Tetragonal CrFeTeO6 from first principles

The starting structure is Materials Project mp-1226257.

VASP relaxed the atoms and the lattice in PBE+U, with PBE PAW potentials (O, Cr_pv, Fe_pv, Te), a 520 eV cutoff, Gaussian smearing of 0.05 eV, U = 3.7 eV on Cr d, U = 5.3 eV on Fe d and 5×5×3 k-points along the computed cell's own vectors. r2SCAN was run once at that geometry, with no U, from the same starting spins. Its potential for Cr has the 3p shell in the core. The spins are collinear and spin–orbit coupling is left out, so no moment has an orbital part. An atom's moment is the part within a sphere round it, so the atoms' moments needn't add up to the cell's. In a test, such moments on V to Ni lay typically 0.2 to 0.4 μB from measured ordered moments. In a test, a search of spin orders like the one below ended with antiparallel spins for three in four known antiferromagnets, and with parallel ones for seven in eight ferromagnets.

Computing times, on virtual CPUs of a shared server
Method | k-points | Work | Runs | Total CPU time
PBE+U (VASP) | 5×5×3 | 1 cell of 18 atoms, relaxed | 6 | 41 min
r2SCAN (VASP) | 5×5×3 | 1 cell of 18 atoms, fixed geometry | 1 | 32 min
A total includes any relaxation, mostly from another method's geometry, and further runs for band edges, spin states, other properties or references, whose cells and meshes can differ.

The PBE+U formation energy is against the pure elements, each relaxed by the same method but with no U on Cr or Fe. It includes the fitted corrections of Wang et al. (2021) that the Materials Project uses: −0.687 eV for each O, −1.999 eV for each Cr and −2.256 eV for each Fe. In a test on known compounds, such values lay typically 0.05 eV per atom from measured enthalpies, and over 0.18 in one case of ten. It doesn't show whether the crystal is stable against other compounds.

Property | Method and value
Net spin moment of the 18-atom cell | PBE+U gives 4.00 μB, r2SCAN gives 4.00 μB
Formation energy | PBE+U gives −1.830 eV/atom
Volume | PBE+U gives 11.05 Å³ per atom

In PBE+U the state given has antiparallel spins that don't cancel, and a gap at the computed k-points. Its spins started with sizes of 4 μB on Cr and 5 μB on Fe. The crystal was first relaxed from a start with parallel spins, and two other patterns of signs were then tried at that geometry. The lower lay 20 meV per atom of Cr or Fe below the first state, so it was relaxed in its turn and is the one given. The first had parallel spins, with a net moment of 16.00 μB for this cell. An order that wasn't tried may lie lower. The relaxation kept the symmetry of the atoms and their starting spins. Any distortions of under 0.02 Å were then averaged out.

The crystal is tetragonal, P42nm (No. 102), with a = 4.652 Å, c = 9.190 Å. These and the sites are of the conventional cell, and the computed one has 18 atoms.

Element | Site | Position | Spin moment in PBE+U (μB) | Spin moment in r2SCAN (μB)
O | 4c | 0.2989, 0.2989, 0.0001 | 0.09 | 0.10
O | 4c | 0.1926, 0.8074, 0.1617 | 0.10 | 0.11
O | 4c | 0.3093, 0.3093, 0.3374 | 0.08 | 0.09
Cr | 2a | 0, 0, 0.6655 | −2.88 | −2.78
Fe | 2a | 0, 0, 0.3358 | 4.32 | 4.14
Te | 2a | 0, 0, 0.0003 | 0.01 | 0.00